Relaxed structures: Cu3SbSe4

In Cu3SbSe4, a fraction x of the Sb atoms was replaced by As. Every composition used one cell of 16 atoms with 2 of these sites, and the atoms and the lattice relaxed.

Cu3SbSe4 (Fmm2), relaxed in PBEsol (GPAW):
{"group": "Fmm2", "cell": {"a": 7.962, "b": 7.971, "c": 11.218}, "sites": [["Cu", "4a", 0, 0, 0.5], ["Cu", "8b", 0.25, 0.25, 0.2499], ["Sb", "4a", 0, 0, 0.9999], ["Se", "8c", 0, 0.2314, 0.3653], ["Se", "8d", 0.2316, 0, 0.6348]]}

Cu3SbSe4 (Fmm2), relaxed in PBE (SIESTA):
{"group": "Fmm2", "cell": {"a": 8.19, "b": 8.201, "c": 11.56}, "sites": [["Cu", "4a", 0, 0, 0.4999], ["Cu", "8b", 0.25, 0.25, 0.2499], ["Sb", "4a", 0, 0, 0.9999], ["Se", "8c", 0, 0.2314, 0.3654], ["Se", "8d", 0.2316, 0, 0.6347]]}

Cu6SbAsSe8 (Amm2), relaxed in PBEsol (GPAW):
{"group": "Amm2", "cell": {"a": 7.894, "b": 7.911, "c": 11.117}, "sites": [["As", "2a", 0, 0, 0.9998], ["Cu", "2a", 0, 0, 0.5017], ["Cu", "2b", 0.5, 0, 0.9982], ["Cu", "8f", 0.246, 0.2476, 0.7501], ["Sb", "2b", 0.5, 0, 0.5007], ["Se", "4c", 0.2317, 0, 0.365], ["Se", "4c", 0.257, 0, 0.8699], ["Se", "4d", 0, 0.2412, 0.6285], ["Se", "4e", 0.5, 0.2322, 0.1362]]}

Cu6SbAsSe8 (Amm2), relaxed in PBE (SIESTA):
{"group": "Amm2", "cell": {"a": 8.121, "b": 8.138, "c": 11.466}, "sites": [["As", "2a", 0, 0, 0.9999], ["Cu", "2a", 0, 0, 0.5017], ["Cu", "2b", 0.5, 0, 0.9984], ["Cu", "8f", 0.246, 0.2473, 0.75], ["Sb", "2b", 0.5, 0, 0.5005], ["Se", "4c", 0.2315, 0, 0.3649], ["Se", "4c", 0.257, 0, 0.8703], ["Se", "4d", 0, 0.241, 0.6284], ["Se", "4e", 0.5, 0.2323, 0.1361]]}

Cu3AsSe4 (Fmm2), relaxed in PBEsol (GPAW):
{"group": "Fmm2", "cell": {"a": 7.832, "b": 7.844, "c": 11.008}, "sites": [["As", "4a", 0, 0, 0.9998], ["Cu", "4a", 0, 0, 0.5001], ["Cu", "8b", 0.25, 0.25, 0.2499], ["Se", "8c", 0, 0.2429, 0.3701], ["Se", "8d", 0.2434, 0, 0.63]]}

Cu3AsSe4 (Fmm2), relaxed in PBE (SIESTA):
{"group": "Fmm2", "cell": {"a": 8.062, "b": 8.071, "c": 11.357}, "sites": [["As", "4a", 0, 0, 0.9999], ["Cu", "4a", 0, 0, 0.5], ["Cu", "8b", 0.25, 0.25, 0.2499], ["Se", "8c", 0, 0.2427, 0.3701], ["Se", "8d", 0.2429, 0, 0.63]]}
